Hexagonal MnMoN2 from first principles

MnMoN2 was modelled from WMoP2 (P-6m2; itself made from MoP by substitution) by replacing P by N, then replacing W by Mn.

Method
We optimised the atoms and lattice with plane-wave PBE in Quantum ESPRESSO, keeping the symmetry. For comparison we relaxed it with the machine-learned potential MACE-MPA-0.

Computing times, on virtual CPUs of a shared server
Method | k-points | One run
PBE (Quantum ESPRESSO) | 15×15×6 | 84 s on 2 CPUs
MS2 (VASP) | 15×15×6 | not given
MACE-MPA-0 | n/a | under 1 s on 1 CPU
One run is the wall time to compute the 4-atom cell from scratch, at fixed geometry with those k-points, plus any analysis of its bands, orbitals and charges, which differs between methods.

A machine-learned potential finds that this structure, once disturbed, distorts and gains at least 16 meV per atom. The density of states is a broadened average over interpolated bands, and can be 20% or more from the value at the Fermi level itself. The formation energy's elemental references include antiferromagnetic fcc Mn. The Fermi velocity is from interpolated bands, which at times puts it 10 to 20% too low. Bulk MnMoN2 was computed with parallel spins. At its relaxed geometry under PBE, the lower of two antiparallel starts ends about 165 meV per magnetic atom lower, so the moment, gap and stability given are not the ground state's.

Structure
The crystal is hexagonal, P-6m2 (No. 187), with a = 2.847 Å, c = 5.452 Å. Its sites are N 2i (2/3, 1/3, 0.243); Mo 1a (0, 0, 0); Mn 1b (0, 0, 1/2).

Properties
Property | PBE | MACE-MPA-0
Formation energy (eV/atom) | −0.314 | −0.345
Spin moment per atom (μB) | 0.73 | n/a
Volume per atom (Å³) | 9.57 | 9.22
Bulk modulus (GPa) | n/a | 267
Density of states at E_F (states/eV per atom) | 0.51 | n/a
Mean Fermi velocity (10⁵ m/s) | 1.7 | n/a

It has no band gap in PBE.

Stability
At 0 K, MACE-MPA-0 finds no imaginary vibration in a supercell of 32 atoms.